Relaxed structures: Sr3Fe2O5Br2

In Sr3Fe2O5Br2, one Fe atom in 4 was replaced by Ni or Cd. All runs used one cell of 24 atoms, in which the atoms and the lattice relaxed.

Sr3Fe2O5Br2 (I4/mmm), spin-polarized, not the ground state, relaxed in PBE+D3(BJ):
{"group": "I4/mmm", "cell": {"a": 3.911, "c": 25.644}, "sites": [["Br", "4e", 0, 0, 0.3003], ["Fe", "4e", 0, 0, 0.4259], ["O", "2b", 0, 0, 0.5], ["O", "8g", 0, 0.5, 0.0816], ["Sr", "2a", 0, 0, 0], ["Sr", "4e", 0, 0, 0.1442]]}

Ni substituting for Fe in Sr3Fe2O5Br2 (I4/mmm), 1 in 4, spin-polarized, not the ground state, relaxed in PBE+D3(BJ) (doubtful):
24
Lattice="-3.9168 3.9168 0 -3.9168 -3.9168 0 1.9584 1.9584 12.8393" pbc="T T T"
O -1.958 -1.958 0.016
O -1.958 1.958 0.034
Fe -1.958 -1.958 1.861
Fe -1.958 1.958 1.906
O -3.912 -1.958 2.132
O -5.875 0.005 2.132
O -1.959 -0.005 2.132
O -3.922 1.958 2.132
Sr -3.917 0 3.732
Sr 0 0 3.731
Br -1.958 -1.958 5.15
Br -1.958 1.958 5.128
Br -3.917 0 7.691
Br 0 0 7.719
Sr -1.958 -1.958 9.131
Sr -1.958 1.958 9.135
O -2.014 0 10.73
O -3.917 1.903 10.73
O 0 2.014 10.73
O -1.903 3.917 10.73
Ni 0 0 10.944
Fe -3.917 0 10.95
Sr -1.958 -1.958 12.748
Sr -1.958 1.958 12.75

Cd substituting for Fe in Sr3Fe2O5Br2 (I4/mmm), 1 in 4, spin-polarized, not the ground state, relaxed in PBE+D3(BJ):
24
Lattice="-3.999 3.999 0 -4.0002 -4.0002 0 2.0001 2.0001 12.7487" pbc="T T T"
O -1.999 1.999 0.035
O -2 -2 0.129
Sr -4 -0.001 0.106
Sr 0 0 0.087
Fe -1.999 1.999 1.938
Fe -2 -2 1.971
O -4.005 -1.999 2.185
O -5.998 -0.006 2.185
O -2.001 0.005 2.185
O -3.994 1.998 2.185
Sr -4 -0.001 3.778
Sr 0 0 3.755
Br -2 -2 5.124
Br -1.999 1.999 5.128
Br -4 -0.001 7.511
Br 0 0 7.627
Sr -2 -2 8.968
Sr -1.999 1.999 8.971
O -2.173 -0.001 10.526
O -4 1.826 10.526
O 0.001 2.173 10.526
O -1.826 4 10.526
Cd 0 0 10.726
Fe -4 -0.001 10.789
